Computed properties of Y3InIr4O14 (R-3m)

Y3InIr4O14 was derived from Y2Ir2O7 (Fd-3m) by replacing 25% of the Y by In in an ordered pattern.

The DFT code relaxed the cell in PBEsol, with the DFT code's soft PAW datasets, plane waves to 420 eV, Gaussian smearing of 0.1 eV. A copy was also relaxed with the machine-learned potential SevenNet-l3i5.

Computing times, on virtual CPUs of a shared AMD EPYC server
Method | k-points | One run
PBEsol | 6×6×6 | 72 s on 1 CPU
r2SCAN | 6×6×6 | 61 s on 1 CPU
HSE06 | 6×6×6 | 60 s on 12 CPUs
SevenNet-l3i5 | n/a | 1 s on 1 CPU
One run is the wall time to compute the 22-atom cell from scratch, at fixed geometry with those k-points, plus any analysis of its bands, orbitals and charges, which differs between methods.

data_Y3InIr4O14
_symmetry_space_group_name_H-M 'R-3m'
_symmetry_Int_Tables_number 166
_cell_length_a 7.176
_cell_length_b 7.176
_cell_length_c 17.216
_cell_angle_alpha 90
_cell_angle_beta 90
_cell_angle_gamma 120
loop_
_atom_site_label
_atom_site_fract_x
_atom_site_fract_y
_atom_site_fract_z
O1 0 0 0.3753
O2 0.2846 0.1423 0.0536
O3 0.143 0.2861 0.1914
In1 0 0 0.5
Y1 0 0.5 0
Ir1 0 0 0
Ir2 0 0.5 0.5

Y has 8 O at 2.19 to 2.46 Å; In has 8 O at 2.15 to 2.40 Å; Ir has 6 O at 1.97 to 2.00 Å.

At 0 K, PBEsol finds no imaginary vibration at the zone centre. Its PBEsol energy of mixing from Y2Ir2O7 and In2Ir2O7 in the Fd-3m structure is −3 meV/atom.

Property | PBEsol | SevenNet-l3i5
Formation energy (eV/atom) | −1.922 | −1.826
Volume per atom (Å³) | 11.63 | 12.17
Bulk modulus (GPa) | 213 | 191
Shear modulus (GPa) | 90 | 77
Debye temperature from elasticity (K) | 467 | 436

It has no band gap in PBEsol.